Crystal record: Ni6Au2Sn4BiSb (P1)

Ni6Au2Sn4BiSb was modelled from Ni3AuSn2Sb (Cm; itself made from Ni3Sn4 by substitution) by replacing 50% of the Sb by Bi in an ordered pattern.

We optimised the atoms and lattice with plane-wave r2SCAN in our DFT code. For comparison we relaxed it with the hybrid HSE06 (our DFT code), PBEsol (our DFT code) and the machine-learned potential PET-OMat-S.

Computing times, on virtual CPUs of a shared AMD EPYC server
Method | k-points | One run
r2SCAN (our DFT code) | 6×5×5 | 4.6 min on 2 CPUs
r2SCAN (VASP) | 6×5×5 | not given
PBEsol (our DFT code) | 6×5×5 | 2 min on 2 CPUs
r2SCAN+rVV10 (our DFT code) | 6×5×5 | 3.7 min on 6 CPUs
HSE06 (our DFT code) | 6×5×5 | 2.6 min on 12 CPUs
HISS (our DFT code) | 6×5×5 | 2.3 min on 12 CPUs
PET-OMat-S | n/a | under 1 s on 1 CPU
One run is the wall time to compute the 14-atom cell from scratch, at fixed geometry with those k-points, plus any analysis of its bands, orbitals and charges, which differs between methods.

The properties listed below are for a state with no moment on Ni. HSE06 tends to make a metal's bands too wide and its moments too large, so a GGA is often nearer to measurement. The density of states is a broadened average over interpolated bands, and can be 20% or more from the value at the Fermi level itself.

Method | Formation energy (eV/atom) | Volume per atom (Å³) | Bulk modulus (GPa) | Density of states within 0.4 eV of E_F (states/eV per atom)
r2SCAN | −0.095 | 17.64 | n/a | 0.48
HSE06 | −0.159 | 17.49 | n/a | 0.34
PBEsol | −0.176 | 17.29 | n/a | 0.50
PET-OMat-S | −0.149 | 18.01 | 102 | n/a

It has no band gap in r2SCAN. It has none in HSE06 or HISS either.

At 0 K, PBEsol finds no imaginary vibration at the zone centre.

The crystal is triclinic (P1). Its primitive cell in POSCAR format:
Ni6Au2Sn4BiSb
1.0
-2.036 6.0244 0.0338
-4.084 -1.6442 5.0162
4.0768 -1.6386 5.0123
Ni Sn Bi Sb Au
6 4 1 1 2
Direct
0.0003 0.0122 0.0012
0.999 0.5021 0.5127
0.5966 0.9167 0.7233
0.5909 0.4259 0.2144
0.4244 0.0633 0.268
0.4248 0.5558 0.7753
0.8418 0.1431 0.5623
0.8615 0.6322 0.0649
0.6219 0.6702 0.483
0.6212 0.1702 0.9782
0.1425 0.8896 0.4605
0.1536 0.3835 0.961
0.3587 0.3197 0.4946
0.3629 0.8156 0.0006